Computed properties of Cr8CN7 (P-6m2)

Cr8CN7 was derived from Mo8CN7 (P-6m2; itself made from MoN by substitution) by replacing Mo by Cr.

Method
PBE: plane-wave DFT (Quantum ESPRESSO), gave the structure
PET-OMat-S: machine-learned potential, relaxed for itself
RPBE: plane-wave DFT (our DFT code), relaxed for itself

Computing times, on virtual CPUs of a shared Intel Xeon (Granite Rapids) server
Method | k-points | One run
PBE (Quantum ESPRESSO) | 7×7×6 | 2.2 min on 8 CPUs
RPBE (our DFT code) | 7×7×6 | not given
PET-OMat-S | n/a | under 1 s on 1 CPU
One run is the wall time to compute the 16-atom cell from scratch, at fixed geometry with those k-points, plus any analysis of its bands, orbitals and charges, which differs between methods.

A machine-learned potential finds that this structure, once disturbed, distorts and gains at least 17 meV per atom. The density of states is a broadened average over interpolated bands, and can be 20% or more from the value at the Fermi level itself. The properties listed below are for a state without spin. Of similar compositions that were left so, about one in seven turned out to have a magnetic state that lies lower, so the missing moment may come from the set-up. The formation energy's elemental references include diamond-cubic C.

Structure
data_Cr8CN7
_symmetry_space_group_name_H-M 'P-6m2'
_symmetry_Int_Tables_number 187
_cell_length_a 5.407
_cell_length_b 5.407
_cell_length_c 5.144
_cell_angle_alpha 90
_cell_angle_beta 90
_cell_angle_gamma 120
loop_
_atom_site_label
_atom_site_fract_x
_atom_site_fract_y
_atom_site_fract_z
C1 0.3333 0.6667 0.5
N1 0.0001 0.5001 0
N2 0.3326 0.1663 0.5
N3 0 0 0
Cr1 0.6667 0.3333 0.2509
Cr2 0.1686 0.3372 0.2504

Stability
At 0 K, PET-OMat-S finds it unstable, with imaginary vibration at the zone centre (down to 208i cm⁻¹).

Properties
Property | Method and value
Formation energy (eV/atom) | PBE gives −0.466, PET-OMat-S gives −0.497, RPBE gives −0.281
Volume per atom (Å³) | PBE gives 8.14, PET-OMat-S gives 8.21, RPBE gives 8.29
Density of states within 0.4 eV of E_F (states/eV per atom) | PBE gives 0.69, RPBE gives 0.70

It has no band gap in PBE, and the states at the Fermi level are mainly Cr d.